Relaxed structures: BaCl2

A uniaxial stress strained BaCl2 along [001]. Positive strain is tensile. The atoms and the rest of the lattice relaxed, so that the only stress is the imposed one.

BaCl2 (Fm-3m), +0.5% uniaxial strain along [001], relaxed in PBEsol (Quantum ESPRESSO):
{"group": "I4/mmm", "cell": {"a": 5.112, "c": 7.276}, "sites": [["Ba", "2a", 0, 0, 0], ["Cl", "4d", 0, 0.5, 0.25]]}

BaCl2 (Fm-3m), +1% uniaxial strain along [001], relaxed in PBEsol (Quantum ESPRESSO):
{"group": "I4/mmm", "cell": {"a": 5.105, "c": 7.313}, "sites": [["Ba", "2a", 0, 0, 0], ["Cl", "4d", 0, 0.5, 0.25]]}

BaCl2 (Fm-3m), +1.5% uniaxial strain along [001], relaxed in PBEsol (Quantum ESPRESSO):
{"group": "I4/mmm", "cell": {"a": 5.098, "c": 7.349}, "sites": [["Ba", "2a", 0, 0, 0], ["Cl", "4d", 0, 0.5, 0.25]]}

BaCl2 (Fm-3m), +1.5% uniaxial strain along [001], other dimensions held, relaxed in PBEsol (Quantum ESPRESSO):
{"group": "I4/mmm", "cell": {"a": 5.12, "c": 7.349}, "sites": [["Ba", "2a", 0, 0, 0], ["Cl", "4d", 0, 0.5, 0.25]]}
